Computed properties of HfWMn4 (F-43m)

This crystal was modelled from TiWMn4 (F-43m) by replacing Ti by Hf.

We optimised the atoms and lattice with plane-wave r2SCAN in VASP, keeping the symmetry. We then ran the hybrid HSE06 (VASP) on the result. For comparison we relaxed it with PBEsol (GPAW).

Computing times, on virtual CPUs of a shared AMD EPYC server
Method | k-points | One run
r2SCAN (VASP) | 9×9×9 | not given
r2SCAN (GPAW) | 9×9×9 | 4.1 min on 2 CPUs
PBEsol (GPAW) | 9×9×9 | 2.1 min on 2 CPUs
MS2 (VASP) | 9×9×9 | not given
r2SCAN-L (VASP) | 9×9×9 | not given
HSE06 (VASP) | 8×8×8 | not given
RPA@r2SCAN (VASP) | n/a | not given
PBEsol+DMFT (w2dynamics) | 16×16×16 | not given
One run is the wall time to compute the 6-atom cell from scratch, at fixed geometry with those k-points, plus any analysis of its bands, orbitals and charges, which differs between methods. HSE06 (VASP) takes its exact exchange from every second k-point along each axis. The RPA's time for a cell covers about twenty starts of its program, on the primitive cell and several k-meshes, which count as one run. DMFT's k-points and times are for primitive cells, which can have fewer atoms, and one run covers its bands and all the iterations of its loop.

The properties listed below are for a state with no moment on Mn. The formation energy's elemental references include antiferromagnetic fcc Mn. HSE06 tends to make a metal's bands too wide and its moments too large, so a GGA is often nearer to measurement. The density of states is a broadened average over interpolated bands, and can be 20% or more from the value at the Fermi level itself.

The crystal is cubic (F-43m). Its primitive cell in extended XYZ format, in Å:
6
Lattice="0 3.3816 3.3816 3.3816 0 3.3816 3.3816 3.3816 0" pbc="T T T"
Hf 0 0 0
Mn 4.232 2.531 4.232
Mn 4.232 4.232 2.531
Mn 2.531 2.531 2.531
Mn 2.531 4.232 4.232
W 5.072 5.072 5.072

Property | r2SCAN | HSE06 | PBEsol
Formation energy (eV/atom) | 0.183 | n/a | −0.164
Volume per atom (Å³) | 12.89 | n/a | 12.81
Density of states at E_F (states/eV per atom) | 1.46 | 0.68 | 1.60

It has no band gap in r2SCAN, and the states at the Fermi level are mainly Mn d. It has none in HSE06 either. The hybrid M06-SX in the program VASP has no result, as it failed a test of convergence. Dynamical mean-field theory (PBEsol+DMFT in w2dynamics; U = 6 eV and J = 0.76 eV on Mn d) describes the paramagnet at 600 K. Such results depend on U and J. The paramagnet is a Fermi liquid. It has a mass enhancement of 1.6 and no large unscreened d moment.

At 0 K, the machine-learned potential SevenNet-l3i5 finds no imaginary vibration in a supercell of 48 atoms. In r2SCAN it is unstable against its elements. The RPA's numerical error is about 5 meV per atom in a crystal with a clear gap and 15 in one without, or at times three times that, so it doesn't resolve smaller differences. Its formation energies count from magnetic elements whose own energies can be 0.1 to 0.2 eV per atom off. In RPA@r2SCAN (VASP), at the r2SCAN geometry, this crystal's formation energy from the elements is −0.124 eV/atom.